Crystal record: Ca2IrZn6 (P-3m1)

The starting structure is a calculated one from the Alexandria database (agm005753052).

How was it computed?
r2SCAN: meta-GGA DFT (VASP), gave the structure
PBEsol: plane-wave DFT (Quantum ESPRESSO), relaxed for itself
PET-OMat-S: machine-learned potential, relaxed for itself

Computing times, on virtual CPUs of a shared Intel Xeon server
Method | k-points | One run
r2SCAN (VASP) | 7×7×5 | not given
r2SCAN (GPAW) | 7×7×5 | 4.4 min on 8 CPUs
PBEsol (Quantum ESPRESSO) | 7×7×5 | not given
OFR2 (VASP) | 7×7×5 | not given
PET-OMat-S | n/a | under 1 s on 1 CPU
One run is the wall time to compute the 9-atom cell from scratch, at fixed geometry with those k-points, plus any analysis of its bands, orbitals and charges, which differs between methods.

The density of states is a broadened average over interpolated bands, and can be 20% or more from the value at the Fermi level itself.

What does the calculation predict?
Method | Formation energy (eV/atom) | Volume per atom (Å³) | Bulk modulus (GPa) | Density of states at E_F (states/eV per atom)
r2SCAN | −0.335 | 17.78 | n/a | 0.31
PBEsol | −0.292 | 17.27 | n/a | 0.33
PET-OMat-S | −0.304 | 18.48 | 64 | n/a

It has no band gap in r2SCAN, and the states at the Fermi level are mainly Zn p and Ir d. With 9×9×7 k-points in place of 7×7×5, r2SCAN gives a density of states at E_F of 0.36 states/eV per atom.

What is known of its stability?
At 0 K, PET-OMat-S finds no imaginary vibration in a supercell of 72 atoms.

Where are the atoms?
data_Ca2IrZn6
_symmetry_space_group_name_H-M 'P-3m1'
_symmetry_Int_Tables_number 164
_cell_length_a 5.538
_cell_length_b 5.538
_cell_length_c 6.026
_cell_angle_alpha 90
_cell_angle_beta 90
_cell_angle_gamma 120
loop_
_atom_site_label
_atom_site_fract_x
_atom_site_fract_y
_atom_site_fract_z
Ca1 0.3333 0.6667 0.128
Zn1 0.3449 0.1724 0.332
Ir1 0 0 0